Relaxed structures: Sn2S3Se

In Sn2S3Se, one S atom in 12 (site 3 of 3) was replaced by As, Br or Te. All runs used one cell of 24 atoms, in which the atoms and the lattice relaxed.

As substituting for S (site 3 of 3) in Sn2S3Se (P3m1), 1 in 12, spin-polarized, relaxed in PBE+D3(BJ) (GPAW):
{"group": "P3m1", "cell": {"a": 7.497, "c": 11.217}, "sites": [["As", "1a", 0, 0, 0.9743], ["S", "1b", "1/3", "2/3", 0.7639], ["S", "1c", "2/3", "1/3", 0.2443], ["S", "3d", 0.0058, 0.5029, 0.9909], ["S", "3d", 0.1668, 0.3337, 0.2508], ["S", "3d", 0.3277, 0.1639, 0.7682], ["Se", "1a", 0, 0, 0.4925], ["Se", "3d", 0.501, 0.002, 0.4927], ["Sn", "1b", "1/3", "2/3", 0.124], ["Sn", "1c", "2/3", "1/3", 0.6385], ["Sn", "3d", 0.1668, 0.3336, 0.6355], ["Sn", "3d", 0.3346, 0.1673, 0.1161]]}

Br substituting for S (site 3 of 3) in Sn2S3Se (P3m1), 1 in 12, relaxed in PBE+D3(BJ) (GPAW):
{"group": "P3m1", "cell": {"a": 7.465, "c": 11.776}, "sites": [["Br", "1a", 0, 0, 0.98], ["S", "1b", "1/3", "2/3", 0.7554], ["S", "1c", "2/3", "1/3", 0.2602], ["S", "3d", 0.1656, 0.3312, 0.2474], ["S", "3d", 0.3364, 0.1682, 0.7532], ["S", "3d", 0.5022, 0.0044, 0.0008], ["Se", "1a", 0, 0, 0.4928], ["Se", "3d", 0.0029, 0.5015, 0.4915], ["Sn", "1b", "1/3", "2/3", 0.1207], ["Sn", "1c", "2/3", "1/3", 0.6265], ["Sn", "3d", 0.1666, 0.3333, 0.6303], ["Sn", "3d", 0.347, 0.1735, 0.1316]]}

Te substituting for S (site 3 of 3) in Sn2S3Se (P3m1), 1 in 12, relaxed in PBE+D3(BJ) (GPAW):
{"group": "P3m1", "cell": {"a": 7.471, "c": 11.806}, "sites": [["S", "1b", "1/3", "2/3", 0.7543], ["S", "1c", "2/3", "1/3", 0.2523], ["S", "3d", 0.1667, 0.3334, 0.252], ["S", "3d", 0.3379, 0.1689, 0.7521], ["S", "3d", 0.5, 0.0001, 0.0054], ["Se", "1a", 0, 0, 0.4936], ["Se", "3d", 0.0034, 0.5017, 0.4913], ["Sn", "1b", "1/3", "2/3", 0.1278], ["Sn", "1c", "2/3", "1/3", 0.6245], ["Sn", "3d", 0.167, 0.3339, 0.6298], ["Sn", "3d", 0.3364, 0.1682, 0.1284], ["Te", "1a", 0, 0, 0.9707]]}
